Relaxed structures: CoPt

Biaxial strain was applied to CoPt in the (001) plane. Positive strain is tensile. The atoms and the rest of the lattice relaxed, so that the only stress is the imposed one.

CoPt (P4/mmm), spin-polarized, relaxed in rSCAN (GPAW):
{"group": "P4/mmm", "cell": {"a": 2.674, "c": 3.739}, "sites": [["Co", "1a", 0, 0, 0], ["Pt", "1d", 0.5, 0.5, 0.5]]}

CoPt (P4/mmm), +1.5% biaxial strain in the (001) plane, spin-polarized, relaxed in PBEsol (VASP) (doubtful):
{"group": "P4/mmm", "cell": {"a": 2.696, "c": 3.603}, "sites": [["Co", "1a", 0, 0, 0], ["Pt", "1d", 0.5, 0.5, 0.5]]}

CoPt (P4/mmm), +1.5% biaxial strain in the (001) plane, spin-polarized, relaxed in LDA (GPAW) (doubtful):
{"group": "P4/mmm", "cell": {"a": 2.672, "c": 3.573}, "sites": [["Co", "1a", 0, 0, 0], ["Pt", "1d", 0.5, 0.5, 0.5]]}

CoPt (P4/mmm), +1.5% biaxial strain in the (001) plane, spin-polarized, relaxed in OFR2 (VASP):
{"group": "P4/mmm", "cell": {"a": 2.697, "c": 3.634}, "sites": [["Co", "1a", 0, 0, 0], ["Pt", "1d", 0.5, 0.5, 0.5]]}

CoPt (P4/mmm), +1.5% biaxial strain in the (001) plane, spin-polarized, relaxed in rSCAN (GPAW):
{"group": "P4/mmm", "cell": {"a": 2.715, "c": 3.679}, "sites": [["Co", "1a", 0, 0, 0], ["Pt", "1d", 0.5, 0.5, 0.5]]}

CoPt (P4/mmm), +3% biaxial strain in the (001) plane, spin-polarized, relaxed in PBEsol (VASP) (doubtful):
{"group": "P4/mmm", "cell": {"a": 2.736, "c": 3.537}, "sites": [["Co", "1a", 0, 0, 0], ["Pt", "1d", 0.5, 0.5, 0.5]]}

CoPt (P4/mmm), +3% biaxial strain in the (001) plane, spin-polarized, relaxed in LDA (GPAW):
{"group": "P4/mmm", "cell": {"a": 2.711, "c": 3.51}, "sites": [["Co", "1a", 0, 0, 0], ["Pt", "1d", 0.5, 0.5, 0.5]]}

CoPt (P4/mmm), +3% biaxial strain in the (001) plane, spin-polarized, relaxed in OFR2 (VASP):
{"group": "P4/mmm", "cell": {"a": 2.736, "c": 3.571}, "sites": [["Co", "1a", 0, 0, 0], ["Pt", "1d", 0.5, 0.5, 0.5]]}

CoPt (P4/mmm), +3% biaxial strain in the (001) plane, spin-polarized, relaxed in rSCAN (GPAW):
{"group": "P4/mmm", "cell": {"a": 2.755, "c": 3.616}, "sites": [["Co", "1a", 0, 0, 0], ["Pt", "1d", 0.5, 0.5, 0.5]]}

CoPt (P4/mmm), +4.5% biaxial strain in the (001) plane, spin-polarized, relaxed in PBEsol (VASP) (doubtful):
{"group": "P4/mmm", "cell": {"a": 2.776, "c": 3.471}, "sites": [["Co", "1a", 0, 0, 0], ["Pt", "1d", 0.5, 0.5, 0.5]]}

CoPt (P4/mmm), +4.5% biaxial strain in the (001) plane, spin-polarized, relaxed in LDA (GPAW) (doubtful):
{"group": "P4/mmm", "cell": {"a": 2.751, "c": 3.446}, "sites": [["Co", "1a", 0, 0, 0], ["Pt", "1d", 0.5, 0.5, 0.5]]}

CoPt (P4/mmm), +4.5% biaxial strain in the (001) plane, spin-polarized, relaxed in OFR2 (VASP):
{"group": "P4/mmm", "cell": {"a": 2.776, "c": 3.505}, "sites": [["Co", "1a", 0, 0, 0], ["Pt", "1d", 0.5, 0.5, 0.5]]}

CoPt (P4/mmm), +4.5% biaxial strain in the (001) plane, spin-polarized, relaxed in rSCAN (GPAW):
{"group": "P4/mmm", "cell": {"a": 2.795, "c": 3.553}, "sites": [["Co", "1a", 0, 0, 0], ["Pt", "1d", 0.5, 0.5, 0.5]]}

CoPt (P4/mmm), +4.5% biaxial strain in the (001) plane, other dimensions held, spin-polarized, relaxed in PBEsol (VASP) (doubtful):
{"group": "P4/mmm", "cell": {"a": 2.776, "c": 3.662}, "sites": [["Co", "1a", 0, 0, 0], ["Pt", "1d", 0.5, 0.5, 0.5]]}

CoPt (P4/mmm), +4.5% biaxial strain in the (001) plane, other dimensions held, spin-polarized, relaxed in LDA (GPAW):
{"group": "P4/mmm", "cell": {"a": 2.751, "c": 3.63}, "sites": [["Co", "1a", 0, 0, 0], ["Pt", "1d", 0.5, 0.5, 0.5]]}

CoPt (P4/mmm), +4.5% biaxial strain in the (001) plane, other dimensions held, spin-polarized, relaxed in OFR2 (VASP):
{"group": "P4/mmm", "cell": {"a": 2.776, "c": 3.693}, "sites": [["Co", "1a", 0, 0, 0], ["Pt", "1d", 0.5, 0.5, 0.5]]}

CoPt (P4/mmm), +4.5% biaxial strain in the (001) plane, other dimensions held, spin-polarized, relaxed in rSCAN (GPAW):
{"group": "P4/mmm", "cell": {"a": 2.795, "c": 3.74}, "sites": [["Co", "1a", 0, 0, 0], ["Pt", "1d", 0.5, 0.5, 0.5]]}
